Relaxed structures: BaAl2ZrO6

In BaAl2ZrO6, every Al atom was replaced by Sc, Fe, Ga or Bi. Each began in the structure of BaAl2ZrO6, and the atoms and the lattice relaxed within its symmetry.

BaAl2ZrO6 (P4/mmm), unstable to distortion according to a learned potential, relaxed in WC (GPAW):
{"group": "P4/mmm", "cell": {"a": 3.746, "c": 7.469}, "sites": [["Al", "2g", 0, 0, 0.2425], ["Ba", "1d", 0.5, 0.5, 0.5], ["O", "1a", 0, 0, 0], ["O", "1b", 0, 0, 0.5], ["O", "4i", 0, 0.5, 0.2118], ["Zr", "1c", 0.5, 0.5, 0]]}

BaAl2ZrO6 (P4/mmm), unstable to distortion according to a learned potential, relaxed in rSCAN (VASP):
{"group": "P4/mmm", "cell": {"a": 3.739, "c": 7.454}, "sites": [["Al", "2g", 0, 0, 0.2417], ["Ba", "1d", 0.5, 0.5, 0.5], ["O", "1a", 0, 0, 0], ["O", "1b", 0, 0, 0.5], ["O", "4i", 0, 0.5, 0.2126], ["Zr", "1c", 0.5, 0.5, 0]]}

BaSc2ZrO6 (P4/mmm), unstable to distortion according to a learned potential, relaxed in r2SCAN (VASP):
{"group": "P4/mmm", "cell": {"a": 3.987, "c": 8.165}, "sites": [["Ba", "1d", 0.5, 0.5, 0.5], ["O", "1a", 0, 0, 0], ["O", "1b", 0, 0, 0.5], ["O", "4i", 0, 0.5, 0.1954], ["Sc", "2g", 0, 0, 0.2391], ["Zr", "1c", 0.5, 0.5, 0]]}

BaSc2ZrO6 (P4/mmm), unstable to distortion according to a learned potential, relaxed in rSCAN (VASP):
{"group": "P4/mmm", "cell": {"a": 3.979, "c": 8.154}, "sites": [["Ba", "1d", 0.5, 0.5, 0.5], ["O", "1a", 0, 0, 0], ["O", "1b", 0, 0, 0.5], ["O", "4i", 0, 0.5, 0.1955], ["Sc", "2g", 0, 0, 0.2393], ["Zr", "1c", 0.5, 0.5, 0]]}

BaFe2ZrO6 (P4/mmm), spin-polarized, unstable to distortion according to a learned potential, relaxed in r2SCAN (VASP):
{"group": "P4/mmm", "cell": {"a": 3.868, "c": 7.608}, "sites": [["Ba", "1d", 0.5, 0.5, 0.5], ["Fe", "2g", 0, 0, 0.2416], ["O", "1a", 0, 0, 0], ["O", "1b", 0, 0, 0.5], ["O", "4i", 0, 0.5, 0.2034], ["Zr", "1c", 0.5, 0.5, 0]]}

BaFe2ZrO6 (P4/mmm), spin-polarized, unstable to distortion according to a learned potential, relaxed in rSCAN (VASP):
{"group": "P4/mmm", "cell": {"a": 3.857, "c": 7.596}, "sites": [["Ba", "1d", 0.5, 0.5, 0.5], ["Fe", "2g", 0, 0, 0.2418], ["O", "1a", 0, 0, 0], ["O", "1b", 0, 0, 0.5], ["O", "4i", 0, 0.5, 0.2038], ["Zr", "1c", 0.5, 0.5, 0]]}

BaGa2ZrO6 (P4/mmm), unstable to distortion according to a learned potential, relaxed in r2SCAN (VASP):
{"group": "P4/mmm", "cell": {"a": 3.835, "c": 7.722}, "sites": [["Ba", "1d", 0.5, 0.5, 0.5], ["Ga", "2g", 0, 0, 0.2442], ["O", "1a", 0, 0, 0], ["O", "1b", 0, 0, 0.5], ["O", "4i", 0, 0.5, 0.2067], ["Zr", "1c", 0.5, 0.5, 0]]}

BaGa2ZrO6 (P4/mmm), unstable to distortion according to a learned potential, relaxed in WC (GPAW):
{"group": "P4/mmm", "cell": {"a": 3.848, "c": 7.785}, "sites": [["Ba", "1d", 0.5, 0.5, 0.5], ["Ga", "2g", 0, 0, 0.2456], ["O", "1a", 0, 0, 0], ["O", "1b", 0, 0, 0.5], ["O", "4i", 0, 0.5, 0.2041], ["Zr", "1c", 0.5, 0.5, 0]]}

BaGa2ZrO6 (P4/mmm), unstable to distortion according to a learned potential, relaxed in rSCAN (VASP):
{"group": "P4/mmm", "cell": {"a": 3.831, "c": 7.711}, "sites": [["Ba", "1d", 0.5, 0.5, 0.5], ["Ga", "2g", 0, 0, 0.244], ["O", "1a", 0, 0, 0], ["O", "1b", 0, 0, 0.5], ["O", "4i", 0, 0.5, 0.2065], ["Zr", "1c", 0.5, 0.5, 0]]}

BaSc2ZrO6 (P4/mmm), held on the lattice of BaAl2ZrO6, relaxed in r2SCAN (VASP):
{"group": "P4/mmm", "cell": {"a": 3.744, "c": 7.462}, "sites": [["Ba", "1d", 0.5, 0.5, 0.5], ["O", "1a", 0, 0, 0], ["O", "1b", 0, 0, 0.5], ["O", "4i", 0, 0.5, 0.1985], ["Sc", "2g", 0, 0, 0.2478], ["Zr", "1c", 0.5, 0.5, 0]]}

BaSc2ZrO6 (P4/mmm), held on the lattice of BaAl2ZrO6, relaxed in PBEsol (VASP):
{"group": "P4/mmm", "cell": {"a": 3.735, "c": 7.448}, "sites": [["Ba", "1d", 0.5, 0.5, 0.5], ["O", "1a", 0, 0, 0], ["O", "1b", 0, 0, 0.5], ["O", "4i", 0, 0.5, 0.1976], ["Sc", "2g", 0, 0, 0.248], ["Zr", "1c", 0.5, 0.5, 0]]}

BaSc2ZrO6 (P4/mmm), held on the lattice of BaAl2ZrO6, relaxed in rSCAN (VASP):
{"group": "P4/mmm", "cell": {"a": 3.739, "c": 7.454}, "sites": [["Ba", "1d", 0.5, 0.5, 0.5], ["O", "1a", 0, 0, 0], ["O", "1b", 0, 0, 0.5], ["O", "4i", 0, 0.5, 0.1985], ["Sc", "2g", 0, 0, 0.2479], ["Zr", "1c", 0.5, 0.5, 0]]}
